Relaxed structures: HfZrW4

One point defect at a time was put into HfZrW4: W-on-Zr antisite; Zr-on-Hf antisite; W vacancy. The perfect cell has 24 atoms. Its lattice was held, and the atoms relaxed.

A neutral W-on-Zr antisite in HfZrW4 (F-43m), 24-atom cell, relaxed in PBE (Quantum ESPRESSO):
{"group": "P-43m", "cell": {"a": 7.635}, "sites": [["Hf", "4e", 0.2493, 0.2493, 0.2493], ["W", "1a", 0, 0, 0], ["W", "4e", 0.3742, 0.3742, 0.6258], ["W", "12i", 0.1236, 0.1236, 0.6269], ["Zr", "3c", 0, 0.5, 0.5]]}

A neutral Zr-on-Hf antisite in HfZrW4 (F-43m), 24-atom cell, relaxed in PBE (Quantum ESPRESSO):
{"group": "P-43m", "cell": {"a": 7.635}, "sites": [["Hf", "3d", 0, 0, 0.5], ["W", "4e", 0.1249, 0.1249, 0.8751], ["W", "12i", 0.1246, 0.3747, 0.6253], ["Zr", "1b", 0.5, 0.5, 0.5], ["Zr", "4e", 0.2499, 0.2499, 0.2499]]}

A neutral W vacancy in HfZrW4 (F-43m), 24-atom cell, relaxed in PBE (Quantum ESPRESSO):
{"group": "R3m", "cell": {"a": 10.798, "c": 13.225}, "sites": [["Hf", "3a", 0, 0, 0.747], ["Hf", "9b", 0.0089, 0.5045, 0.7513], ["W", "9b", 0.0002, 0.5001, 0.375], ["W", "9b", 0.0814, 0.1628, 0.5362], ["W", "9b", 0.1628, 0.0814, 0.2134], ["W", "18c", 0.0001, 0.2511, 0.8751], ["Zr", "3a", 0, 0, 0.0021], ["Zr", "9b", 0.1703, 0.3405, 0.3325]]}
